Magnetic moments of Y2Cr5Ga9 (I4/mmm)

The starting structure is that of Sm2Ru5Ga9 (I4/mmm), with Ru replaced by Cr, and Sm replaced by Y.

VASP relaxed the atoms and the lattice in PBE, with PBE PAW potentials (Cr_pv, Ga_d, Y_sv), a 520 eV cutoff, Gaussian smearing of 0.1 eV and 5×5×5 k-points along the computed cell's own vectors. The spins are collinear and spin–orbit coupling is left out, so no moment has an orbital part. An atom's moment is the part within a sphere round it, so the atoms' moments needn't add up to the cell's. In a test, such moments on V to Ni lay typically 0.2 to 0.4 μB from measured ordered moments. In a test, a search of spin orders like the one below ended with antiparallel spins for three in four known antiferromagnets, and with parallel ones for seven in eight ferromagnets.

Computing times, on virtual CPUs of a shared Intel Xeon server
Method | k-points | Work | Runs | Total CPU time
PBE (VASP) | 5×5×5 | 1 cell of 16 atoms, relaxed | 5 | 2.7 h
A total includes any relaxation, mostly from another method's geometry, and further runs for band edges, spin states, other properties or references, whose cells and meshes can differ.

The PBE formation energy is against the pure elements, each relaxed by the same method, and has no fitted corrections. In a test on known compounds, such values lay typically 0.05 eV per atom from measured enthalpies, and over 0.18 in one case of ten. It doesn't show whether the crystal is stable against other compounds.

The crystal is tetragonal, I4/mmm (No. 139), with a = 6.209 Å, c = 13.501 Å. These and the sites are of the conventional cell, and the computed one has 16 atoms.

Element | Site | Position | Spin moment in PBE (μB)
Cr | 4e | 0, 0, 0.3160 | 0.99
Cr | 4d | 0, 1/2, 1/4 | 2.44
Cr | 2a | 0, 0, 0 | 2.96
Ga | 16m | 0.2128, 0.2128, 0.1500 | −0.04
Ga | 2b | 0, 0, 1/2 | −0.04
Y | 4c | 0, 1/2, 0 | −0.12

Net spin moment of the 16-atom cell: PBE gives 9.73 μB
Formation energy: PBE gives −0.169 eV/atom
Volume: PBE gives 16.27 Å³ per atom

In PBE the state given has parallel spins, and no gap or one of under 0.1 eV. Its spins started with sizes of 3 μB on Cr. The crystal was first relaxed from a start with parallel spins, and two other patterns of signs were then tried at that geometry. The first state is the one given. The nearest other had antiparallel spins that don't cancel, with a net moment of 2.29 μB for this cell, and lay 48 meV per atom of Cr above it. An order that wasn't tried may lie lower. The relaxation kept the symmetry of the atoms and their starting spins. Any distortions of under 0.02 Å were then averaged out.